Relaxed structures: BaVAs2O8

Films of BaVAs2O8 with (100) faces were cut to different thicknesses. Each has the bulk's composition, and bare surfaces. Indices refer to the conventional cell of the ordered crystal (C2/m). The in-plane lattice was held at the bulk's, and all atoms relaxed.

The (100) surface of BaVAs2O8 (C2/m), 4.1 Å film, spin-polarized, relaxed in r2SCAN:
12
Lattice="7.785 0 0 0 5.4316 0 0 0 16.7238" pbc="T T F"
O 4.39 2.716 6.676
O 0.847 0 7.008
As 2.493 0 7.301
O 2.797 1.365 8.316
O 2.797 4.066 8.316
O 5.651 1.365 8.408
Ba 0.331 2.716 8.362
V 4.224 2.716 8.362
O 5.651 4.066 8.408
As 5.955 0 9.423
O 7.601 0 9.716
O 4.057 2.716 10.048

The (100) surface of BaVAs2O8 (C2/m), 4.1 Å film, spin-polarized, relaxed in PBEsol:
12
Lattice="7.706 0 0 0 5.4239 0 0 0 16.7238" pbc="T T F"
O 4.583 2.712 6.692
O 0.724 0 7.078
As 2.402 0 7.212
O 2.77 1.378 8.201
O 2.77 4.046 8.201
Ba 0.328 2.712 8.362
V 4.181 2.712 8.362
O 5.591 1.378 8.522
O 5.591 4.046 8.522
As 5.959 0 9.512
O 7.638 0 9.646
O 3.779 2.712 10.032

The (100) surface of BaVAs2O8 (C2/m), 8.2 Å film, spin-polarized, relaxed in r2SCAN:
24
Lattice="7.785 0 0 0 5.4316 0 0 0 20.8156" pbc="T T F"
O 4.42 2.716 6.527
O 0.832 0 7.172
As 2.5 0 7.265
V 4.313 2.716 8.104
O 2.897 1.389 8.24
O 2.897 4.043 8.24
O 5.649 1.366 8.402
O 5.649 4.066 8.402
Ba 0.336 2.716 8.514
As 5.792 0 9.449
O 7.403 0 9.918
O 4.138 2.716 10.192
O 4.64 0 10.623
O 1.376 2.716 10.898
As 2.986 2.716 11.366
Ba 0.658 0 12.302
O 3.13 1.35 12.413
O 3.13 4.081 12.413
O 5.881 1.327 12.576
O 5.881 4.105 12.576
V 4.466 0 12.712
O 0.161 2.716 13.644
As 6.279 2.716 13.55
O 4.359 0 14.288

The (100) surface of BaVAs2O8 (C2/m), 8.2 Å film, spin-polarized, relaxed in PBEsol:
24
Lattice="7.706 0 0 0 5.4239 0 0 0 20.8156" pbc="T T F"
O 4.355 2.712 6.515
O 0.784 0 7.184
As 2.461 0 7.257
V 4.258 2.712 8.099
O 2.863 1.391 8.258
O 2.863 4.032 8.258
O 5.611 1.373 8.391
O 5.611 4.051 8.391
Ba 0.335 2.712 8.527
As 5.749 0 9.444
O 7.369 0 9.918
O 4.103 2.712 10.19
O 4.586 0 10.625
O 1.32 2.712 10.898
As 2.94 2.712 11.372
Ba 0.649 0 12.288
O 3.079 1.339 12.425
O 3.079 4.085 12.425
O 5.827 1.32 12.557
O 5.827 4.103 12.557
V 4.432 0 12.717
O 0.2 2.712 13.632
As 6.228 2.712 13.559
O 4.335 0 14.3

The (100) surface of BaVAs2O8 (C2/m), 12.3 Å film, spin-polarized, relaxed in r2SCAN:
36
Lattice="7.785 0 0 0 5.4316 0 0 0 24.9073" pbc="T T F"
O 4.431 2.716 6.501
As 2.508 0 7.121
O 0.832 0 7.264
V 4.184 2.716 8.059
O 2.914 1.378 8.209
O 2.914 4.054 8.209
O 5.666 1.388 8.429
O 5.666 4.044 8.429
Ba 0.344 2.716 8.52
As 5.856 0 9.373
O 7.401 0 9.987
O 4.158 2.716 10.206
O 4.686 0 10.642
O 1.367 2.716 10.969
As 2.991 2.716 11.356
O 3.194 1.328 12.381
O 3.194 4.103 12.381
Ba 0.662 0 12.454
V 4.555 0 12.454
O 5.916 1.328 12.526
O 5.916 4.103 12.526
As 6.119 2.716 13.552
O 7.742 2.716 13.938
O 4.424 0 14.266
O 4.952 2.716 14.701
O 1.708 0 14.921
As 3.254 0 15.535
Ba 0.98 2.716 16.387
O 3.444 1.388 16.478
O 3.444 4.044 16.478
O 6.195 1.378 16.698
O 6.195 4.054 16.698
V 4.926 2.716 16.848
O 0.493 0 17.643
As 6.602 0 17.787
O 4.679 2.716 18.407

The (100) surface of BaVAs2O8 (C2/m), 12.3 Å film, spin-polarized, relaxed in PBEsol:
36
Lattice="7.706 0 0 0 5.4239 0 0 0 24.9073" pbc="T T F"
O 4.37 2.712 6.489
As 2.46 0 7.115
O 0.777 0 7.261
V 4.134 2.712 8.056
O 2.872 1.38 8.222
O 2.872 4.044 8.222
O 5.626 1.396 8.415
O 5.626 4.028 8.415
Ba 0.346 2.712 8.53
As 5.812 0 9.367
O 7.366 0 9.988
O 4.135 2.712 10.2
O 4.634 0 10.643
O 1.317 2.712 10.956
As 2.949 2.712 11.346
O 3.145 1.321 12.386
O 3.145 4.103 12.386
Ba 0.656 0 12.454
V 4.509 0 12.454
O 5.872 1.321 12.521
O 5.872 4.103 12.521
As 6.068 2.712 13.561
O 7.7 2.712 13.951
O 4.383 0 14.265
O 4.882 2.712 14.708
O 1.651 0 14.919
As 3.205 0 15.541
Ba 0.965 2.712 16.378
O 3.391 1.396 16.493
O 3.391 4.028 16.493
O 6.145 1.38 16.685
O 6.145 4.044 16.685
V 4.883 2.712 16.852
O 0.535 0 17.646
As 6.557 0 17.792
O 4.647 2.712 18.418
